Relaxed structures: Al5PAsSb3

Hydrostatic pressure was applied to Al5PAsSb3. The atoms and the lattice relaxed at each pressure.

Al5PAsSb3 (Imm2), relaxed in r2SCAN+D3(BJ) (our DFT code):
{"group": "Imm2", "cell": {"a": 4.183, "b": 4.185, "c": 29.427}, "sites": [["Al", "2b", 0, 0.5, 0.1967], ["Al", "2b", 0, 0.5, 0.4125], ["Al", "2b", 0, 0.5, 0.5888], ["Al", "2b", 0, 0.5, 0.8047], ["Al", "2b", 0, 0.5, 0.9974], ["As", "2a", 0, 0, 0.0428], ["P", "2a", 0, 0, 0.4551], ["Sb", "2a", 0, 0, 0.2507], ["Sb", "2a", 0, 0, 0.6428], ["Sb", "2a", 0, 0, 0.8585]]}

Al5PAsSb3 (Imm2), relaxed in MS0 (VASP):
{"group": "Imm2", "cell": {"a": 4.21, "b": 4.211, "c": 29.731}, "sites": [["Al", "2a", 0, 0, 0.1968], ["Al", "2a", 0, 0, 0.4123], ["Al", "2a", 0, 0, 0.589], ["Al", "2a", 0, 0, 0.8046], ["Al", "2a", 0, 0, 0.9973], ["As", "2b", 0, 0.5, 0.043], ["P", "2b", 0, 0.5, 0.455], ["Sb", "2b", 0, 0.5, 0.2507], ["Sb", "2b", 0, 0.5, 0.643], ["Sb", "2b", 0, 0.5, 0.8584]]}

Al5PAsSb3 (Imm2), at 1 GPa, relaxed in r2SCAN (our DFT code):
{"group": "Imm2", "cell": {"a": 4.182, "b": 4.183, "c": 29.421}, "sites": [["Al", "2a", 0, 0, 0.1967], ["Al", "2a", 0, 0, 0.4124], ["Al", "2a", 0, 0, 0.5888], ["Al", "2a", 0, 0, 0.8047], ["Al", "2a", 0, 0, 0.9974], ["As", "2b", 0, 0.5, 0.0429], ["P", "2b", 0, 0.5, 0.4551], ["Sb", "2b", 0, 0.5, 0.2507], ["Sb", "2b", 0, 0.5, 0.6428], ["Sb", "2b", 0, 0.5, 0.8585]]}

Al5PAsSb3 (Imm2), at 1 GPa, relaxed in PBEsol (our DFT code):
{"group": "Imm2", "cell": {"a": 4.174, "b": 4.176, "c": 29.285}, "sites": [["Al", "2b", 0, 0.5, 0.1967], ["Al", "2b", 0, 0.5, 0.4127], ["Al", "2b", 0, 0.5, 0.5887], ["Al", "2b", 0, 0.5, 0.8048], ["Al", "2b", 0, 0.5, 0.9972], ["As", "2a", 0, 0, 0.0427], ["P", "2a", 0, 0, 0.4552], ["Sb", "2a", 0, 0, 0.2507], ["Sb", "2a", 0, 0, 0.6427], ["Sb", "2a", 0, 0, 0.8587]]}

Al5PAsSb3 (Imm2), at 1 GPa, relaxed in MS0 (VASP):
{"group": "Imm2", "cell": {"a": 4.189, "b": 4.19, "c": 29.58}, "sites": [["Al", "2b", 0, 0.5, 0.1968], ["Al", "2b", 0, 0.5, 0.4124], ["Al", "2b", 0, 0.5, 0.5889], ["Al", "2b", 0, 0.5, 0.8047], ["Al", "2b", 0, 0.5, 0.9973], ["As", "2a", 0, 0, 0.0429], ["P", "2a", 0, 0, 0.455], ["Sb", "2a", 0, 0, 0.2507], ["Sb", "2a", 0, 0, 0.6429], ["Sb", "2a", 0, 0, 0.8584]]}

Al5PAsSb3 (Imm2), at 2 GPa, relaxed in r2SCAN (our DFT code):
{"group": "Imm2", "cell": {"a": 4.163, "b": 4.164, "c": 29.274}, "sites": [["Al", "2a", 0, 0, 0.1967], ["Al", "2a", 0, 0, 0.4125], ["Al", "2a", 0, 0, 0.5887], ["Al", "2a", 0, 0, 0.8047], ["Al", "2a", 0, 0, 0.9974], ["As", "2b", 0, 0.5, 0.0428], ["P", "2b", 0, 0.5, 0.4552], ["Sb", "2b", 0, 0.5, 0.2507], ["Sb", "2b", 0, 0.5, 0.6427], ["Sb", "2b", 0, 0.5, 0.8586]]}

Al5PAsSb3 (Imm2), at 2 GPa, relaxed in PBEsol (our DFT code):
{"group": "Imm2", "cell": {"a": 4.155, "b": 4.156, "c": 29.128}, "sites": [["Al", "2b", 0, 0.5, 0.1966], ["Al", "2b", 0, 0.5, 0.4128], ["Al", "2b", 0, 0.5, 0.5886], ["Al", "2b", 0, 0.5, 0.8049], ["Al", "2b", 0, 0.5, 0.9972], ["As", "2a", 0, 0, 0.0426], ["P", "2a", 0, 0, 0.4552], ["Sb", "2a", 0, 0, 0.2507], ["Sb", "2a", 0, 0, 0.6426], ["Sb", "2a", 0, 0, 0.8588]]}

Al5PAsSb3 (Imm2), at 2 GPa, relaxed in MS0 (VASP):
{"group": "Imm2", "cell": {"a": 4.17, "b": 4.171, "c": 29.437}, "sites": [["Al", "2a", 0, 0, 0.1967], ["Al", "2a", 0, 0, 0.4125], ["Al", "2a", 0, 0, 0.5889], ["Al", "2a", 0, 0, 0.8047], ["Al", "2a", 0, 0, 0.9973], ["As", "2b", 0, 0.5, 0.0429], ["P", "2b", 0, 0.5, 0.4551], ["Sb", "2b", 0, 0.5, 0.2507], ["Sb", "2b", 0, 0.5, 0.6428], ["Sb", "2b", 0, 0.5, 0.8585]]}

Al5PAsSb3 (Imm2), at 3 GPa, relaxed in r2SCAN (our DFT code):
{"group": "Imm2", "cell": {"a": 4.145, "b": 4.147, "c": 29.134}, "sites": [["Al", "2b", 0, 0.5, 0.1966], ["Al", "2b", 0, 0.5, 0.4126], ["Al", "2b", 0, 0.5, 0.5887], ["Al", "2b", 0, 0.5, 0.8048], ["Al", "2b", 0, 0.5, 0.9973], ["As", "2a", 0, 0, 0.0428], ["P", "2a", 0, 0, 0.4552], ["Sb", "2a", 0, 0, 0.2507], ["Sb", "2a", 0, 0, 0.6427], ["Sb", "2a", 0, 0, 0.8586]]}

Al5PAsSb3 (Imm2), at 3 GPa, relaxed in PBEsol (our DFT code):
{"group": "Imm2", "cell": {"a": 4.137, "b": 4.139, "c": 28.979}, "sites": [["Al", "2b", 0, 0.5, 0.1966], ["Al", "2b", 0, 0.5, 0.4129], ["Al", "2b", 0, 0.5, 0.5885], ["Al", "2b", 0, 0.5, 0.8049], ["Al", "2b", 0, 0.5, 0.9971], ["As", "2a", 0, 0, 0.0426], ["P", "2a", 0, 0, 0.4553], ["Sb", "2a", 0, 0, 0.2507], ["Sb", "2a", 0, 0, 0.6426], ["Sb", "2a", 0, 0, 0.8588]]}

Al5PAsSb3 (Imm2), at 3 GPa, relaxed in r2SCAN+D3(BJ) (our DFT code):
{"group": "Imm2", "cell": {"a": 4.128, "b": 4.13, "c": 28.996}, "sites": [["Al", "2a", 0, 0, 0.1966], ["Al", "2a", 0, 0, 0.4128], ["Al", "2a", 0, 0, 0.5885], ["Al", "2a", 0, 0, 0.8048], ["Al", "2a", 0, 0, 0.9973], ["As", "2b", 0, 0.5, 0.0427], ["P", "2b", 0, 0.5, 0.4552], ["Sb", "2b", 0, 0.5, 0.2507], ["Sb", "2b", 0, 0.5, 0.6426], ["Sb", "2b", 0, 0.5, 0.8587]]}

Al5PAsSb3 (Imm2), at 3 GPa, relaxed in MS0 (VASP):
{"group": "Imm2", "cell": {"a": 4.152, "b": 4.153, "c": 29.301}, "sites": [["Al", "2b", 0, 0.5, 0.1967], ["Al", "2b", 0, 0.5, 0.4126], ["Al", "2b", 0, 0.5, 0.5888], ["Al", "2b", 0, 0.5, 0.8047], ["Al", "2b", 0, 0.5, 0.9972], ["As", "2a", 0, 0, 0.0428], ["P", "2a", 0, 0, 0.4551], ["Sb", "2a", 0, 0, 0.2507], ["Sb", "2a", 0, 0, 0.6428], ["Sb", "2a", 0, 0, 0.8585]]}
